Relaxed structures: Lu4N2O3

In Lu4N2O3, a fraction x of the Lu atoms was replaced by Sc. Every composition used one cell of 9 atoms with 4 of these sites, and the atoms and the lattice relaxed.

Lu3ScN2O3 (Cm), relaxed in PBEsol:
{"group": "Cm", "cell": {"a": 10.839, "b": 3.263, "c": 8.304, "beta": 121.98}, "sites": [["Lu", "2a", 0.081, 0.5, 0.8815], ["Lu", "2a", 0.2613, 0.5, 0.6669], ["Lu", "2a", 0.4172, 0, 0.1244], ["N", "2a", 0.1325, 0.5, 0.3619], ["N", "2a", 0.3734, 0, 0.627], ["O", "2a", 0.1955, 0, 0.8257], ["O", "2a", 0.3062, 0.5, 0.182], ["O", "2a", 0.4947, 0.5, 0.9946], ["Sc", "2a", 0.2383, 0, 0.336]]}

Lu2Sc2N2O3 (Cm), relaxed in PBEsol:
{"group": "Cm", "cell": {"a": 10.589, "b": 3.218, "c": 8.254, "beta": 122.09}, "sites": [["Lu", "2a", 0.2611, 0.5, 0.671], ["Lu", "2a", 0.4154, 0, 0.1191], ["N", "2a", 0.1329, 0.5, 0.365], ["N", "2a", 0.3817, 0, 0.6349], ["O", "2a", 0.1901, 0, 0.8248], ["O", "2a", 0.3022, 0.5, 0.178], ["O", "2a", 0.4967, 0.5, 0.9914], ["Sc", "2a", 0.0785, 0.5, 0.8787], ["Sc", "2a", 0.2414, 0, 0.3371]]}

LuSc3N2O3 (Cm), relaxed in PBEsol:
{"group": "Cm", "cell": {"a": 10.337, "b": 3.179, "c": 8.18, "beta": 122.36}, "sites": [["Lu", "2a", 0.2429, 0, 0.3316], ["N", "2a", 0.1182, 0.5, 0.3677], ["N", "2a", 0.3755, 0, 0.6432], ["O", "2a", 0.0031, 0, 0.0029], ["O", "2a", 0.1925, 0, 0.8221], ["O", "2a", 0.3053, 0.5, 0.1684], ["Sc", "2a", 0.0838, 0.5, 0.8806], ["Sc", "2a", 0.2599, 0.5, 0.669], ["Sc", "2a", 0.4188, 0, 0.1145]]}
